Crystal record: CoCu2Al2 (I4mm)

The starting structure is that of Al (Fm-3m), with 2/5 of the Al replaced by Cu and 1/5 of the Al replaced by Co in one ordered arrangement.

Our DFT code relaxed the cell in r2SCAN, with our DFT code's soft PAW datasets, plane waves to 500 eV, Gaussian smearing of 0.1 eV. That geometry also served for the hybrid HSE06 (our DFT code). A copy was also relaxed with PBEsol (our DFT code).

Computing times, on virtual CPUs of a shared AMD EPYC server
Method | k-points | One run
r2SCAN (our DFT code) | 12×12×12 | 2.4 min on 1 CPU
r2SCAN (VASP) | 12×12×12 | not given
PBEsol (our DFT code) | 12×12×12 | 1.7 min on 1 CPU
r2SCAN+rVV10 (our DFT code) | 12×12×12 | 2.1 min on 1 CPU
HSE06 (our DFT code) | 11×11×11 | 1.8 min on 16 CPUs
HISS (our DFT code) | 11×11×11 | 62 s on 16 CPUs
PBEsol+DMFT (w2dynamics) | 12×12×12 | not given
One run is the wall time to compute the 5-atom cell from scratch, at fixed geometry with those k-points, plus any analysis of its bands, orbitals and charges, which differs between methods. DMFT's k-points and times are for primitive cells, which can have fewer atoms, and one run covers its bands and all the iterations of its loop.

r2SCAN tends to overstate a metal's moments. HSE06 tends to make a metal's bands too wide and its moments too large, so a GGA is often nearer to measurement. The density of states is a broadened average over interpolated bands, and can be 20% or more from the value at the Fermi level itself. Bulk CoCu2Al2 was computed with parallel spins. At its relaxed geometry under PBEsol, one antiparallel start ends within 15 meV per magnetic atom, so the true order is left open. That test may not hold for r2SCAN, which finds much larger moments.

{"space_group": "I4mm (No. 107)", "abc_angstrom": [2.951, 2.951, 14.028], "angles": [90, 90, 90], "sites": [["Al", "2a", 0, 0, 0.0067], ["Al", "2a", 0, 0, 0.7892], ["Co", "2a", 0, 0, 0.2026], ["Cu", "2a", 0, 0, 0.6031], ["Cu", "2a", 0, 0, 0.3984]]}

Property | r2SCAN | HSE06 | PBEsol
Formation energy (eV/atom) | −0.210 | n/a | −0.233
Spin moment per atom (μB) | 0.15 | 0.30 | 0.07
Volume per atom (Å³) | 12.21 | n/a | 12.08
Bulk modulus (GPa) | n/a | n/a | 149
Density of states at E_F (states/eV per atom) | 0.40 | 0.27 | 0.44
Highest phonon at Γ (cm⁻¹) | n/a | n/a | 334

It has no band gap in r2SCAN. It has none in HSE06 or HISS either. The force field EAM has no result, as it relaxes the parent to another structure. Dynamical mean-field theory (PBEsol+DMFT in w2dynamics; U = 7.3 eV and J = 0.88 eV on Co d) describes the paramagnet at 600 K. Such results depend on U and J. The paramagnet is a Fermi liquid. It has a mass enhancement of 1.4 and no large unscreened d moment.

At 0 K, PBEsol finds no imaginary vibration at the zone centre.